Relaxed structures: PtTe2

Shear strain was applied to PtTe2 between [1-100] and [11-20]. The strain is the decrease of the right angle between them, in hundredths of a radian. Only the atoms relaxed in the strained cells.

PtTe2 (P-3m1), relaxed in vdW-DF3-opt2 (Quantum ESPRESSO):
{"group": "P-3m1", "cell": {"a": 4.066, "c": 5.256}, "sites": [["Pt", "1a", 0, 0, 0], ["Te", "2d", "1/3", "2/3", 0.26]]}

PtTe2 (P-3m1), relaxed in HSEsol (our DFT code):
{"group": "P-3m1", "cell": {"a": 4.016, "c": 5.192}, "sites": [["Pt", "1a", 0, 0, 0], ["Te", "2d", "1/3", "2/3", 0.257]]}

PtTe2 (P-3m1), +0.75% shear strain between [1-100] and [11-20], relaxed in r2SCAN (our DFT code):
{"group": "P-1", "cell": {"a": 4.033, "b": 4.046, "c": 5.517, "alpha": 90.0, "beta": 90.0, "gamma": 119.68}, "sites": [["Pt", "1a", 0, 0, 0], ["Te", "2i", 0.3333, 0.6657, 0.7523]]}

PtTe2 (P-3m1), +0.75% shear strain between [1-100] and [11-20], relaxed in PBEsol (our DFT code):
{"group": "P-1", "cell": {"a": 4.035, "b": 4.048, "c": 5.122, "alpha": 90.0, "beta": 90.0, "gamma": 119.68}, "sites": [["Pt", "1a", 0, 0, 0], ["Te", "2i", 0.3333, 0.6657, 0.7377]]}

PtTe2 (P-3m1), +0.75% shear strain between [1-100] and [11-20], relaxed in vdW-DF3-opt2 (Quantum ESPRESSO):
{"group": "P-1", "cell": {"a": 4.053, "b": 4.066, "c": 5.256, "alpha": 90.0, "beta": 90.0, "gamma": 119.68}, "sites": [["Pt", "1a", 0, 0, 0], ["Te", "2i", "1/3", 0.6658, 0.7399]]}

PtTe2 (P-3m1), +0.75% shear strain between [1-100] and [11-20], relaxed in r2SCAN+SOC (our DFT code):
{"group": "P-1", "cell": {"a": 4.027, "b": 4.04, "c": 5.578, "alpha": 90.0, "beta": 90.0, "gamma": 119.68}, "sites": [["Pt", "1a", 0, 0, 0], ["Te", "2i", 0.3333, 0.6657, 0.7542]]}

PtTe2 (P-3m1), +0.75% shear strain between [1-100] and [11-20], relaxed in HSE06 (our DFT code):
{"group": "P-1", "cell": {"a": 4.025, "b": 4.038, "c": 5.355, "alpha": 90.0, "beta": 90.0, "gamma": 119.68}, "sites": [["Pt", "1a", 0, 0, 0], ["Te", "2i", 0.3333, 0.6657, 0.7485]]}

PtTe2 (P-3m1), +0.75% shear strain between [1-100] and [11-20], relaxed in HSEsol (our DFT code):
{"group": "P-1", "cell": {"a": 4.003, "b": 4.016, "c": 5.193, "alpha": 90.0, "beta": 90.0, "gamma": 119.68}, "sites": [["Pt", "1a", 0, 0, 0], ["Te", "2i", 0.3333, 0.6657, 0.743]]}

PtTe2 (P-3m1), +1.5% shear strain between [1-100] and [11-20], relaxed in r2SCAN (our DFT code):
{"group": "P-1", "cell": {"a": 4.02, "b": 4.046, "c": 5.517, "alpha": 90.0, "beta": 90.0, "gamma": 119.35}, "sites": [["Pt", "1a", 0, 0, 0], ["Te", "2i", 0.3333, 0.6646, 0.7523]]}

PtTe2 (P-3m1), +1.5% shear strain between [1-100] and [11-20], relaxed in PBEsol (our DFT code):
{"group": "P-1", "cell": {"a": 4.022, "b": 4.048, "c": 5.122, "alpha": 90.0, "beta": 90.0, "gamma": 119.35}, "sites": [["Pt", "1a", 0, 0, 0], ["Te", "2i", 0.3333, 0.6647, 0.7377]]}

PtTe2 (P-3m1), +1.5% shear strain between [1-100] and [11-20], relaxed in vdW-DF3-opt2 (Quantum ESPRESSO):
{"group": "P-1", "cell": {"a": 4.04, "b": 4.066, "c": 5.256, "alpha": 90.0, "beta": 90.0, "gamma": 119.35}, "sites": [["Pt", "1a", 0, 0, 0], ["Te", "2i", 0.3333, 0.6648, 0.7399]]}

PtTe2 (P-3m1), +1.5% shear strain between [1-100] and [11-20], relaxed in r2SCAN+SOC (our DFT code):
{"group": "P-1", "cell": {"a": 4.014, "b": 4.04, "c": 5.578, "alpha": 90.0, "beta": 90.0, "gamma": 119.35}, "sites": [["Pt", "1a", 0, 0, 0], ["Te", "2i", 0.3334, 0.6647, 0.7542]]}

PtTe2 (P-3m1), +1.5% shear strain between [1-100] and [11-20], relaxed in HSE06 (our DFT code):
{"group": "P-1", "cell": {"a": 4.011, "b": 4.038, "c": 5.355, "alpha": 90.0, "beta": 90.0, "gamma": 119.35}, "sites": [["Pt", "1a", 0, 0, 0], ["Te", "2i", 0.3333, 0.6647, 0.7485]]}

PtTe2 (P-3m1), +1.5% shear strain between [1-100] and [11-20], relaxed in HSEsol (our DFT code):
{"group": "P-1", "cell": {"a": 3.99, "b": 4.016, "c": 5.193, "alpha": 90.0, "beta": 90.0, "gamma": 119.35}, "sites": [["Pt", "1a", 0, 0, 0], ["Te", "2i", 0.3333, 0.6648, 0.743]]}

PtTe2 (P-3m1), +2.25% shear strain between [1-100] and [11-20], relaxed in r2SCAN (our DFT code):
{"group": "P-1", "cell": {"a": 4.007, "b": 4.046, "c": 5.517, "alpha": 90.0, "beta": 90.0, "gamma": 119.03}, "sites": [["Pt", "1a", 0, 0, 0], ["Te", "2i", 0.3334, 0.6636, 0.7523]]}

PtTe2 (P-3m1), +2.25% shear strain between [1-100] and [11-20], relaxed in PBEsol (our DFT code):
{"group": "P-1", "cell": {"a": 4.009, "b": 4.048, "c": 5.122, "alpha": 90.0, "beta": 90.0, "gamma": 119.03}, "sites": [["Pt", "1a", 0, 0, 0], ["Te", "2i", 0.3332, 0.6636, 0.7377]]}

PtTe2 (P-3m1), +2.25% shear strain between [1-100] and [11-20], relaxed in vdW-DF3-opt2 (Quantum ESPRESSO):
{"group": "P-1", "cell": {"a": 4.027, "b": 4.066, "c": 5.256, "alpha": 90.0, "beta": 90.0, "gamma": 119.03}, "sites": [["Pt", "1a", 0, 0, 0], ["Te", "2i", 0.3333, 0.6638, 0.7399]]}

PtTe2 (P-3m1), +2.25% shear strain between [1-100] and [11-20], relaxed in r2SCAN+SOC (our DFT code):
{"group": "P-1", "cell": {"a": 4.001, "b": 4.041, "c": 5.578, "alpha": 90.0, "beta": 90.0, "gamma": 119.03}, "sites": [["Pt", "1a", 0, 0, 0], ["Te", "2i", 0.3334, 0.6637, 0.7542]]}

PtTe2 (P-3m1), +2.25% shear strain between [1-100] and [11-20], relaxed in HSE06 (our DFT code):
{"group": "P-1", "cell": {"a": 3.998, "b": 4.038, "c": 5.355, "alpha": 90.0, "beta": 90.0, "gamma": 119.03}, "sites": [["Pt", "1a", 0, 0, 0], ["Te", "2i", 0.3333, 0.6637, 0.7485]]}

PtTe2 (P-3m1), +2.25% shear strain between [1-100] and [11-20], relaxed in HSEsol (our DFT code):
{"group": "P-1", "cell": {"a": 3.977, "b": 4.016, "c": 5.193, "alpha": 90.0, "beta": 90.0, "gamma": 119.03}, "sites": [["Pt", "1a", 0, 0, 0], ["Te", "2i", 0.3333, 0.6638, 0.7429]]}
